Relaxed structures: MgMnGe

Films of MgMnGe with (100) faces were cut to different thicknesses. Each has the bulk's composition, and bare surfaces. The in-plane lattice was held at the bulk's, and all atoms relaxed.

MgMnGe (P4/nmm), spin-polarized, relaxed in PBE (GPAW):
{"group": "P4/nmm", "origin": 2, "cell": {"a": 3.888, "c": 6.512}, "sites": [["Ge", "2c", 0.25, 0.25, 0.7387], ["Mg", "2c", 0.25, 0.25, 0.1692], ["Mn", "2b", 0.25, 0.75, 0.5]]}

The (100) surface of MgMnGe (P4/nmm), 3.9 Å film, spin-polarized, relaxed in PBE (GPAW):
6
Lattice="3.8877 0 0 0 6.5119 0 0 0 14.9425" pbc="T T F"
Ge 0 4.827 6.329
Mg 0 1.028 6.642
Mn 1.944 3.36 6.567
Mg 1.944 5.484 8.3
Mn 0 3.151 8.375
Ge 1.944 1.685 8.613

The (100) surface of MgMnGe (P4/nmm), 5.8 Å film, spin-polarized, relaxed in PBE (GPAW):
9
Lattice="3.8877 0 0 0 6.5119 0 0 0 16.885" pbc="T T F"
Ge 0 4.796 6.361
Mg 0 1.038 6.533
Mn 1.944 3.358 6.644
Ge 1.944 1.607 8.443
Mn 0 3.274 8.443
Mg 1.944 5.439 8.443
Mn 1.944 3.358 10.241
Mg 0 1.038 10.352
Ge 0 4.796 10.524

The (100) surface of MgMnGe (P4/nmm), 7.8 Å film, spin-polarized, relaxed in PBE (GPAW):
12
Lattice="3.8877 0 0 0 6.5119 0 0 0 18.8275" pbc="T T F"
Ge 0 4.791 6.367
Mg 0 1.071 6.536
Mn 1.944 3.36 6.626
Mg 1.944 5.44 8.406
Ge 1.944 1.667 8.462
Mn 0 3.251 8.472
Mg 0 1.072 10.421
Mn 1.944 3.261 10.355
Ge 0 4.845 10.365
Mn 0 3.152 12.202
Mg 1.944 5.441 12.292
Ge 1.944 1.721 12.46

The (100) surface of MgMnGe (P4/nmm), 9.7 Å film, spin-polarized, relaxed in PBE (GPAW):
15
Lattice="3.8877 0 0 0 6.5119 0 0 0 20.77" pbc="T T F"
Ge 0 4.789 6.349
Mg 0 1.063 6.513
Mn 1.944 3.356 6.622
Mg 1.944 5.424 8.421
Ge 1.944 1.667 8.459
Mn 0 3.25 8.457
Mg 0 1.075 10.385
Mn 1.944 3.253 10.385
Ge 0 4.812 10.385
Ge 1.944 1.667 12.311
Mn 0 3.25 12.313
Mg 1.944 5.424 12.349
Mn 1.944 3.356 14.148
Mg 0 1.063 14.257
Ge 0 4.789 14.421
